Trigonal Mg4ZnSeTe4 from first principles

Mg4ZnSeTe4 was built from Cd4ZnSeTe4 (R3m; itself made from CdTe by substitution) by replacing Cd by Mg.

How was it computed?
VASP relaxed the cell in r2SCAN, with PBE PAW potentials (Mg, Zn, Se, Te), a 450 eV cutoff, Gaussian smearing of 0.02 eV. That geometry also served for the hybrid HSE06 (VASP). A copy was also relaxed with PBEsol (VASP).

Computing times, on virtual CPUs of a shared Intel Xeon server
Method | k-points | One run
r2SCAN (VASP) | 6×6×6 | 4.2 min on 4 CPUs
PBEsol (VASP) | 6×6×6 | 2.6 min on 1 CPU
mBEEF (VASP) | 6×6×6 | 7.9 min on 2 CPUs
r2SCANh (VASP) | 4×4×4 | 5.1 min on 16 CPUs
HSE06 (VASP) | 4×4×4 | 5.6 min on 16 CPUs
One run is the wall time to compute the 10-atom cell from scratch, at fixed geometry with those k-points, plus any analysis of its bands, orbitals and charges, which differs between methods.

Spin-orbit coupling is left out of the properties listed below, though the crystal holds Te.

Where are the atoms?
The crystal is trigonal (R3m). Its primitive cell in POSCAR format:
Mg4ZnSeTe4
1.0
2.22 3.8451 0
-2.22 3.8451 0
0 -2.5634 18.2119
Zn Se Mg Te
1 1 4 4
Direct
0.7999 0.7999 0.3998
0.6505 0.6505 0.9515
0.9969 0.9969 0.9908
0.4 0.4 0.2
0.2002 0.2002 0.6005
0.6034 0.6034 0.8103
0.048 0.048 0.1441
0.4512 0.4512 0.3538
0.8485 0.8485 0.5454
0.2513 0.2513 0.7539

Zn has 4 Te at 2.65 to 2.70 Å.

What does the calculation predict?
Band gap (eV): r2SCAN gives 2.10, HSE06 gives 2.45, PBEsol gives 1.48
Formation energy (eV/atom): r2SCAN gives −1.018, PBEsol gives −0.794
Volume per atom (Å³): r2SCAN gives 31.09, PBEsol gives 30.75
Harmonic-mean electron mass (m_e): r2SCAN gives 0.174, PBEsol gives 0.142
Harmonic-mean hole mass (m_e): r2SCAN gives 0.42, PBEsol gives 0.36

In r2SCAN the gap is direct; the valence edge is mainly Te p; the conduction edge is mainly Zn s and Te s.

What is known of its stability?
At 0 K, the machine-learned potential SevenNet-l3i5 finds no imaginary vibration in a supercell of 40 atoms.